Relaxed structures: AlB3N4

In AlB3N4 at 2 GPa, every N atom was replaced by P or As. Each began in the structure of AlB3N4, and the atoms and the lattice relaxed at 2 GPa within its symmetry.

AlB3P4 (Imm2), at 2 GPa, relaxed in PBE+D3(BJ) (VASP):
{"group": "Imm2", "cell": {"a": 3.317, "b": 12.743, "c": 5.964}, "sites": [["Al", "2a", 0, 0, 0.0215], ["B", "2b", 0, 0.5, 0.0065], ["B", "4d", 0, 0.2484, 0.9886], ["P", "2a", 0, 0, 0.379], ["P", "2b", 0, 0.5, 0.3022], ["P", "4d", 0, 0.2523, 0.6568]]}

AlB3As4 (Imm2), at 2 GPa, relaxed in PBE+D3(BJ) (VASP):
{"group": "Imm2", "cell": {"a": 3.497, "b": 12.973, "c": 6.246}, "sites": [["Al", "2a", 0, 0, 0.0179], ["As", "2a", 0, 0, 0.3746], ["As", "2b", 0, 0.5, 0.3048], ["As", "4d", 0, 0.2532, 0.6583], ["B", "2b", 0, 0.5, 0.0063], ["B", "4d", 0, 0.2465, 0.99]]}
